Relaxed structures: Ga3AlN2P2

In Ga3AlN2P2, one N atom in 8 (next to 4 Ga) was replaced by C, O or S. All runs used one cell of 32 atoms, in which the atoms and the lattice relaxed.

C substituting for N (next to 4 Ga) in Ga3AlN2P2 (Cm), 1 in 8, relaxed in r2SCAN:
32
Lattice="-4.769 -1.726 -6.1138 -5.8158 5.1763 -0.0093 1.0492 6.904 -6.1057" pbc="T T T"
P -9.026 8.618 -11.119
Al -6.709 8.643 -10.981
P -6.325 6.922 -9.487
Ga -4.064 3.477 -8.897
Ga -4.072 6.878 -8.893
N -3.696 1.717 -7.906
C -3.696 5.177 -7.898
N -3.689 8.637 -7.902
Ga -7.574 3.46 -7.506
Ga -1.776 5.177 -7.474
Ga -7.576 6.901 -7.5
N -6.954 1.736 -6.577
N -6.975 5.173 -6.565
N -1.109 6.929 -6.55
N -6.922 8.596 -6.566
Ga -4.959 1.74 -6.376
Ga -4.968 5.175 -6.384
Ga -4.945 8.604 -6.366
P -4.254 0.026 -4.99
P -4.249 3.454 -4.968
P -4.242 6.886 -4.96
Al -1.932 3.441 -4.875
Al -7.754 5.171 -4.862
Al -1.921 6.903 -4.857
P -1.55 1.725 -3.353
P -7.352 3.451 -3.358
P -1.546 5.157 -3.376
Ga -5.115 3.442 -2.792
Ga -5.12 6.91 -2.791
N -4.739 5.179 -1.798
Ga -2.81 1.72 -1.374
Ga -0.183 0.012 -0.244

C substituting for N (next to 4 Ga) in Ga3AlN2P2 (Cm), 1 in 8, relaxed in PBEsol:
32
Lattice="-4.7604 -1.7187 -6.1227 -5.8018 5.1539 -0.012 1.0444 6.8745 -6.1123" pbc="T T T"
P -9.012 8.579 -11.128
Al -6.694 8.608 -11.002
P -6.314 6.894 -9.497
Ga -4.056 3.461 -8.903
Ga -4.063 6.851 -8.899
N -3.691 1.711 -7.915
C -3.691 5.155 -7.906
N -3.683 8.6 -7.912
Ga -7.561 3.444 -7.517
Ga -1.777 5.155 -7.476
Ga -7.563 6.871 -7.511
N -6.938 1.728 -6.599
N -6.96 5.151 -6.586
N -1.106 6.898 -6.569
N -6.905 8.561 -6.589
Ga -4.951 1.733 -6.388
Ga -4.963 5.153 -6.397
Ga -4.935 8.566 -6.377
P -4.249 0.028 -4.99
P -4.244 3.441 -4.971
P -4.235 6.853 -4.962
Al -1.926 3.426 -4.889
Al -7.734 5.148 -4.877
Al -1.912 6.873 -4.868
P -1.551 1.718 -3.355
P -7.341 3.436 -3.36
P -1.544 5.133 -3.377
Ga -5.104 3.428 -2.794
Ga -5.109 6.88 -2.794
N -4.73 5.156 -1.801
Ga -2.805 1.712 -1.374
Ga -0.181 0.012 -0.244

O substituting for N (next to 4 Ga) in Ga3AlN2P2 (Cm), 1 in 8, relaxed in r2SCAN:
32
Lattice="-4.7106 -1.7805 -5.9364 -5.8086 5.3409 0.0405 1.1003 7.1235 -5.9791" pbc="T T T"
P -8.918 8.907 -10.794
Al -6.592 8.894 -10.651
P -6.226 7.112 -9.218
Ga -3.994 3.421 -8.684
Ga -3.991 7.265 -8.686
N -3.615 1.734 -7.693
O -3.596 5.339 -7.685
N -3.613 8.953 -7.695
Ga -1.635 5.343 -7.307
Ga -7.493 7.118 -7.252
Ga -7.497 3.554 -7.246
N -6.892 1.779 -6.367
N -6.901 5.343 -6.369
N -1.089 7.116 -6.421
N -6.897 8.914 -6.374
Ga -4.902 1.769 -6.154
Ga -4.897 8.915 -6.154
Ga -4.935 5.34 -6.124
P -4.22 -0.008 -4.863
P -4.211 3.559 -4.88
P -4.207 7.122 -4.881
Al -1.887 3.571 -4.714
Al -7.708 5.35 -4.672
Al -1.881 7.119 -4.722
P -1.515 1.787 -3.293
P -7.321 3.562 -3.264
P -1.519 5.351 -3.278
Ga -5.077 3.595 -2.685
Ga -5.078 7.086 -2.686
N -4.716 5.34 -1.712
Ga -2.777 1.794 -1.324
Ga -0.195 -0.005 -0.216

O substituting for N (next to 4 Ga) in Ga3AlN2P2 (Cm), 1 in 8, relaxed in PBEsol:
32
Lattice="-4.7006 -1.7764 -5.9369 -5.7956 5.3271 0.0404 1.0984 7.1059 -5.9795" pbc="T T T"
P -8.899 8.885 -10.791
Al -6.57 8.87 -10.655
P -6.216 7.093 -9.215
Ga -3.986 3.413 -8.682
Ga -3.982 7.243 -8.681
N -3.609 1.728 -7.691
O -3.593 5.328 -7.691
N -3.605 8.93 -7.693
Ga -1.631 5.33 -7.308
Ga -7.482 3.546 -7.24
Ga -7.478 7.101 -7.247
N -6.875 1.774 -6.378
N -6.885 5.329 -6.38
N -1.085 7.1 -6.433
N -6.88 8.89 -6.385
Ga -4.892 1.763 -6.156
Ga -4.887 8.892 -6.156
Ga -4.924 5.326 -6.127
P -4.213 -0.01 -4.859
P -4.202 3.548 -4.875
P -4.2 7.105 -4.875
Al -1.875 3.564 -4.718
Al -7.685 5.338 -4.676
Al -1.871 7.102 -4.727
P -1.513 1.783 -3.289
P -7.304 3.553 -3.264
P -1.52 5.34 -3.274
Ga -5.062 3.585 -2.681
Ga -5.065 7.068 -2.681
N -4.707 5.326 -1.71
Ga -2.772 1.789 -1.32
Ga -0.197 -0.006 -0.219

S substituting for N (next to 4 Ga) in Ga3AlN2P2 (Cm), 1 in 8, relaxed in r2SCAN:
32
Lattice="-4.7686 -1.7999 -5.995 -5.8717 5.4003 0.034 1.1027 7.2002 -6.0291" pbc="T T T"
P -9.026 8.987 -10.964
Al -6.701 9.006 -10.764
P -6.363 7.217 -9.325
Ga -4.105 3.249 -8.916
Ga -4.123 7.552 -8.901
N -3.666 1.713 -7.781
S -3.686 5.4 -7.839
N -3.653 9.085 -7.78
Ga -7.583 3.596 -7.298
Ga -1.412 5.395 -7.289
Ga -7.582 7.19 -7.302
N -6.982 1.809 -6.43
N -7.043 5.401 -6.381
N -1.056 7.221 -6.448
N -6.92 8.97 -6.409
Ga -4.981 1.811 -6.251
Ga -4.917 8.968 -6.216
Ga -5.128 5.399 -5.971
P -4.287 0.042 -4.955
P -4.263 3.564 -4.91
P -4.234 7.205 -4.876
Al -1.926 3.586 -4.773
Al -1.879 7.191 -4.757
Al -7.855 5.42 -4.681
P -1.534 1.808 -3.312
P -7.366 3.604 -3.314
P -1.579 5.376 -3.33
Ga -5.114 3.655 -2.712
Ga -5.142 7.146 -2.7
N -4.76 5.403 -1.729
Ga -2.795 1.82 -1.326
Ga -0.173 0.019 -0.206

S substituting for N (next to 4 Ga) in Ga3AlN2P2 (Cm), 1 in 8, relaxed in PBEsol:
32
Lattice="-4.7557 -1.7954 -5.9923 -5.8567 5.3859 0.0349 1.1011 7.1812 -6.0274" pbc="T T T"
P -9.003 8.965 -10.957
Al -6.676 8.979 -10.763
P -6.353 7.194 -9.315
Ga -4.092 3.238 -8.91
Ga -4.114 7.534 -8.895
N -3.654 1.705 -7.774
S -3.682 5.385 -7.838
N -3.641 9.064 -7.773
Ga -7.563 3.589 -7.286
Ga -1.414 5.38 -7.289
Ga -7.564 7.171 -7.291
N -1.053 7.205 -6.46
N -6.962 1.803 -6.437
N -7.026 5.387 -6.386
N -6.899 8.944 -6.417
Ga -4.97 1.806 -6.253
Ga -4.903 8.944 -6.215
Ga -5.115 5.384 -5.968
P -4.279 0.041 -4.95
P -4.251 3.549 -4.904
P -4.218 7.188 -4.869
Al -1.914 3.579 -4.775
Al -1.864 7.171 -4.76
Al -7.831 5.408 -4.678
P -1.528 1.807 -3.306
P -7.345 3.593 -3.311
P -1.581 5.363 -3.321
Ga -5.094 3.646 -2.706
Ga -5.123 7.126 -2.695
N -4.746 5.389 -1.725
Ga -2.789 1.814 -1.323
Ga -0.174 0.02 -0.212
